Relaxed structures: Pb2HfZrO6

Hydrostatic pressure was applied to Pb2HfZrO6. The atoms and the lattice relaxed at each pressure.

Pb2HfZrO6 (P4/mmm), at 4 GPa, relaxed in LDA (VASP):
{"group": "P4/mmm", "cell": {"a": 4.068, "c": 8.138}, "sites": [["Hf", "1c", 0.5, 0.5, 0], ["O", "2e", 0, 0.5, 0.5], ["O", "2f", 0, 0.5, 0], ["O", "2h", 0.5, 0.5, 0.2483], ["Pb", "2g", 0, 0, 0.2487], ["Zr", "1d", 0.5, 0.5, 0.5]]}

Pb2HfZrO6 (P4/mmm), at 8 GPa, relaxed in LDA (VASP):
{"group": "P4/mmm", "cell": {"a": 4.042, "c": 8.087}, "sites": [["Hf", "1c", 0.5, 0.5, 0], ["O", "2e", 0, 0.5, 0.5], ["O", "2f", 0, 0.5, 0], ["O", "2h", 0.5, 0.5, 0.2484], ["Pb", "2g", 0, 0, 0.2488], ["Zr", "1d", 0.5, 0.5, 0.5]]}

Pb2HfZrO6 (P4/mmm), at 12 GPa, relaxed in LDA (VASP):
{"group": "P4/mmm", "cell": {"a": 4.019, "c": 8.04}, "sites": [["Hf", "1c", 0.5, 0.5, 0], ["O", "2e", 0, 0.5, 0.5], ["O", "2f", 0, 0.5, 0], ["O", "2h", 0.5, 0.5, 0.2485], ["Pb", "2g", 0, 0, 0.2489], ["Zr", "1d", 0.5, 0.5, 0.5]]}

Pb2HfZrO6 (P4/mmm), at 16 GPa, relaxed in LDA (VASP) (doubtful):
{"group": "P4/mmm", "cell": {"a": 3.997, "c": 7.997}, "sites": [["Hf", "1c", 0.5, 0.5, 0], ["O", "2e", 0, 0.5, 0.5], ["O", "2f", 0, 0.5, 0], ["O", "2h", 0.5, 0.5, 0.2485], ["Pb", "2g", 0, 0, 0.249], ["Zr", "1d", 0.5, 0.5, 0.5]]}
